Crystal record: Gd3NbO7 (C2221)

The starting structure is Materials Project mp-780255.

Method
VASP relaxed the atoms and the lattice in PBE+U, with PBE PAW potentials (O, Nb_pv, Gd), a 520 eV cutoff, Gaussian smearing of 0.05 eV, U = 6 eV on Gd f and 4×4×3 k-points along the computed cell's own vectors. The spins are collinear and spin–orbit coupling is left out, so no moment has an orbital part. An atom's moment is the part within a sphere round it, so the atoms' moments needn't add up to the cell's. In a test, a search of spin orders like the one below ended with antiparallel spins for three in four known antiferromagnets, and with parallel ones for seven in eight ferromagnets.

Computing times, on virtual CPUs of a shared server
Method | k-points | Work | Runs | Total CPU time
PBE+U (VASP) | 4×4×3 | 1 cell of 22 atoms, relaxed | 4 | 20 h
A total includes any relaxation, mostly from another method's geometry, and further runs for band edges, spin states, other properties or references, whose cells and meshes can differ.

The PBE+U formation energy is against the pure elements, each relaxed by the same method. It includes the fitted corrections of Wang et al. (2021) that the Materials Project uses: −0.687 eV for each O. In a test on known compounds, such values lay typically 0.05 eV per atom from measured enthalpies, and over 0.18 in one case of ten. It doesn't show whether the crystal is stable against other compounds.

Structure
The crystal is orthorhombic, C2221 (No. 20), with a = 7.718 Å, b = 10.721 Å, c = 7.588 Å. These and the sites are of the conventional cell, and the computed one has 22 atoms.

Element | Site | Position | Spin moment in PBE+U (μB)
O | 4b | 0, 0.0673, 3/4 | −0.01
O | 4b | 0, 0.6396, 1/4 | −0.03
O | 8c | 0.1735, 0.1282, 0.4530 | −0.01
O | 4b | 0, 0.3715, 1/4 | −0.03
O | 8c | 0.2057, 0.1227, 0.0215 | −0.02
Nb | 4a | 0.9974, 0, 0 | 0.00
Gd | 8c | 0.2676, 0.2685, 0.2394 | 6.84
Gd | 4a | 0.4598, 0, 0 | 6.84

Results
Net spin moment of the 22-atom cell: PBE+U gives 42.00 μB
Formation energy: PBE+U gives −3.682 eV/atom
Volume: PBE+U gives 14.27 Å³ per atom

In PBE+U the state given has parallel spins, and a gap at the computed k-points. Its spins started with sizes of 0.6 μB on Nb and 7 μB on Gd. The crystal was first relaxed from a start with parallel spins, and two other patterns of signs were then tried at that geometry. The first state is the one given. The nearest other had antiparallel spins that cancel, and lay within 1 meV per atom of Gd of it, above or below. So small a difference leaves the true order open. The relaxation kept the symmetry of the atoms and their starting spins. Any distortions of under 0.02 Å were then averaged out.